Relaxed structures: HfS2

Shear strain was applied to HfS2 between [1-100] and [11-20]. The strain is the decrease of the right angle between them, in hundredths of a radian. Only the atoms relaxed in the strained cells.

HfS2 (P-3m1), +1.12% shear strain between [1-100] and [11-20], relaxed in PBE+D3(BJ) (VASP):
{"group": "P-1", "cell": {"a": 3.581, "b": 3.598, "c": 5.755, "alpha": 90.0, "beta": 90.0, "gamma": 119.52}, "sites": [["Hf", "1a", 0, 0, 0], ["S", "2i", 0.3334, 0.6652, 0.7474]]}

HfS2 (P-3m1), +2.25% shear strain between [1-100] and [11-20], relaxed in PBE+D3(BJ) (VASP):
{"group": "P-1", "cell": {"a": 3.563, "b": 3.599, "c": 5.755, "alpha": 90.0, "beta": 90.0, "gamma": 119.03}, "sites": [["Hf", "1a", 0, 0, 0], ["S", "2i", 0.3335, 0.6638, 0.7474]]}

HfS2 (P-3m1), +3.38% shear strain between [1-100] and [11-20], relaxed in PBE+D3(BJ) (VASP):
{"group": "P-1", "cell": {"a": 3.546, "b": 3.599, "c": 5.755, "alpha": 90.0, "beta": 90.0, "gamma": 118.54}, "sites": [["Hf", "1a", 0, 0, 0], ["S", "2i", 0.3336, 0.6624, 0.7473]]}
